Relaxed structures: Hf3NbN4

In Hf3NbN4, a fraction x of the Nb atoms was replaced by Zr. Every composition used one cell of 16 atoms with 2 of these sites, and the atoms and the lattice relaxed.

Hf6ZrNbN8 (C2), relaxed in PBEsol (VASP):
{"group": "C2", "cell": {"a": 6.359, "b": 12.662, "c": 5.491, "beta": 125.23}, "sites": [["Hf", "2a", 0, 0.1315, 0], ["Hf", "2a", 0, 0.6243, 0], ["Hf", "2a", 0, 0.8771, 0], ["Hf", "2b", 0, 0.0023, 0.5], ["Hf", "2b", 0, 0.5001, 0.5], ["Hf", "2b", 0, 0.7539, 0.5], ["N", "4c", 0.2405, 0.7506, 0.9934], ["N", "4c", 0.2422, 0.8793, 0.4937], ["N", "4c", 0.2444, 0.0042, 0.9995], ["N", "4c", 0.2456, 0.6258, 0.4994], ["Nb", "2a", 0, 0.3769, 0], ["Zr", "2b", 0, 0.254, 0.5]]}

Hf3ZrN4 (C2/c), relaxed in r2SCAN (VASP):
{"group": "C2/c", "cell": {"a": 6.41, "b": 12.82, "c": 5.54, "beta": 125.16}, "sites": [["Hf", "4e", 0, 0.0619, 0.75], ["Hf", "4e", 0, 0.1882, 0.25], ["Hf", "4e", 0, 0.3145, 0.75], ["N", "8f", 0.2388, 0.0649, 0.2405], ["N", "8f", 0.2444, 0.1898, 0.7497], ["Zr", "4e", 0, 0.4385, 0.25]]}

Hf3ZrN4 (C2/c), relaxed in PBEsol (VASP):
{"group": "C2/c", "cell": {"a": 6.37, "b": 12.758, "c": 5.513, "beta": 125.18}, "sites": [["Hf", "4e", 0, 0.0621, 0.75], ["Hf", "4e", 0, 0.1881, 0.25], ["Hf", "4e", 0, 0.3138, 0.75], ["N", "8f", 0.2415, 0.0644, 0.2424], ["N", "8f", 0.2456, 0.1893, 0.7499], ["Zr", "4e", 0, 0.438, 0.25]]}
